Crystal record: BaMo2O4 (Cmcm)

BaMo2O4 was built from CaMo2O4 (Cmcm) by replacing Ca by Ba.

The geometry is from r2SCAN (500 eV cutoff) under symmetry constraints. Values from the hybrid HSE06, PBEsol and the machine-learned potential PET-OMat-S follow a separate relaxation.

Computing times, on virtual CPUs of a shared AMD EPYC server
Method | k-points | One run
r2SCAN | 10×10×3 | 83 s on 1 CPU
PBEsol | 10×10×3 | 57 s on 1 CPU
r2SCAN+D3(BJ) | 10×10×3 | 50 s on 1 CPU
HSE06 | 10×10×3 | 50 s on 8 CPUs
PET-OMat-S | n/a | under 1 s on 1 CPU
PBEsol+DMFT (w2dynamics) | 10×10×4 | not given
One run is the wall time to compute the 14-atom cell from scratch, at fixed geometry with those k-points, plus any analysis of its bands, orbitals and charges, which differs between methods. DMFT's k-points and times are for primitive cells, which can have fewer atoms, and one run covers its bands and all the iterations of its loop.

HSE06 tends to make a metal's bands too wide and its moments too large, so a GGA is often nearer to measurement. The density of states is a broadened average over interpolated bands, and can be 20% or more from the value at the Fermi level itself.

Formation energy (eV/atom): r2SCAN gives −2.028, HSE06 gives −1.791, PBEsol gives −1.939
Volume per atom (Å³): r2SCAN gives 12.49, HSE06 gives 12.26, PBEsol gives 12.19, PET-OMat-S gives 14.36
Bulk modulus (GPa): PBEsol gives 203, PET-OMat-S gives 128
Density of states within 0.4 eV of E_F (states/eV per atom): r2SCAN gives 0.30, HSE06 gives 0.18, PBEsol gives 0.31
Shear modulus (GPa): PBEsol gives 105, PET-OMat-S gives 59
Debye temperature from elasticity (K): PBEsol gives 533, PET-OMat-S gives 413

It has no band gap in r2SCAN, and the states at the Fermi level are mainly Mo d. It has none in HSE06 either. Dynamical mean-field theory (PBEsol+DMFT in w2dynamics; U = 3.7 eV and J = 0.53 eV on Mo d; a static U of 8 eV on O p) describes the paramagnet at 600 K. Such results depend on U and J, and some true Mott insulators stay metals. The paramagnet is a Fermi liquid. It has a mass enhancement of 2.2 and no large unscreened d moment.

At 0 K, r2SCAN finds no imaginary vibration at the zone centre.

The crystal is orthorhombic (Cmcm). Its primitive cell in extended XYZ format, in Å:
14
Lattice="1.717 -4.9146 0 1.717 4.9146 0 0 0 10.361" pbc="T T T"
O 0 0 0
O 0 0 5.181
O 1.717 -0.786 2.59
O 1.717 0.786 7.771
O 1.717 -2.508 6.149
O 1.717 2.508 4.212
O 1.717 2.508 0.969
O 1.717 -2.508 9.392
Ba 1.717 -3.73 2.59
Ba 1.717 3.73 7.771
Mo 1.717 -1.103 0.588
Mo 1.717 1.103 9.773
Mo 1.717 1.103 5.768
Mo 1.717 -1.103 4.593